Relaxed structures: TaNbN2

In TaNbN2, every N atom was replaced by C or P. Each began in the structure of TaNbN2, and the atoms and the lattice relaxed within its symmetry.

TaNbC2 (Pmma), held on the lattice of TaNbN2, relaxed in PBEsol:
{"group": "Pmma", "cell": {"a": 5.533, "b": 2.951, "c": 5.114}, "sites": [["C", "2a", 0, 0, 0], ["C", "2d", 0, 0.5, 0.5], ["Nb", "2f", 0.25, 0.5, 0.1661], ["Ta", "2e", 0.25, 0, 0.6671]]}
